Crystal record: TiZrPtSe6 (P312)

TiZrPtSe6 was modelled from TiSnPtSe6 (P312; itself made from SnSe2 by substitution) by replacing Sn by Zr.

Method
r2SCAN+rVV10: meta-GGA DFT (our DFT code), gave the structure
HSE06: hybrid DFT (VASP), at the r2SCAN+rVV10 geometry
rVV10: plane-wave DFT (our DFT code), relaxed for itself

Computing times, on virtual CPUs of a shared AMD EPYC server
Method | k-points | One run
r2SCAN+rVV10 (our DFT code) | 4×4×4 | 35 s on 1 CPU
r2SCAN+rVV10 (VASP) | 4×4×4 | not given
rVV10 (our DFT code) | 4×4×4 | 30 s on 1 CPU
HSE06 (VASP) | 2×2×2 | not given
One run is the wall time to compute the 9-atom cell from scratch, at fixed geometry with those k-points, plus any analysis of its bands, orbitals and charges, which differs between methods.

A machine-learned potential finds that this structure, once disturbed, distorts and gains at least 6 meV per atom. Spin-orbit coupling is left out of the properties listed below, though the crystal holds Pt.

Properties
Band gap (eV): r2SCAN+rVV10 gives 0.52, HSE06 gives 0.92, rVV10 gives 0.29
Formation energy (eV/atom): r2SCAN+rVV10 gives −1.038, rVV10 gives −0.849
Volume per atom (Å³): r2SCAN+rVV10 gives 23.65, rVV10 gives 24.12
Harmonic-mean electron mass (m_e): r2SCAN+rVV10 gives 1.067

In r2SCAN+rVV10 the gap is indirect; the valence edge is mainly Se p. VdW-DF2 in the program VASP disagrees on the volume per atom, giving 26.51 Å³. LDA in the program GPAW disagrees on the volume per atom, giving 21.76 Å³.

Stability
At 0 K, r2SCAN+rVV10 finds it unstable, with imaginary vibration at the zone centre (down to 39i cm⁻¹).

Structure
data_TiZrPtSe6
_symmetry_space_group_name_H-M 'P312'
_symmetry_Int_Tables_number 149
_cell_length_a 6.256
_cell_length_b 6.256
_cell_length_c 6.28
_cell_angle_alpha 90
_cell_angle_beta 90
_cell_angle_gamma 120
loop_
_atom_site_label
_atom_site_fract_x
_atom_site_fract_y
_atom_site_fract_z
Ti1 0 0 0
Se1 0.0176 0.3348 0.2452
Zr1 0.6667 0.3333 0
Pt1 0.3333 0.6667 0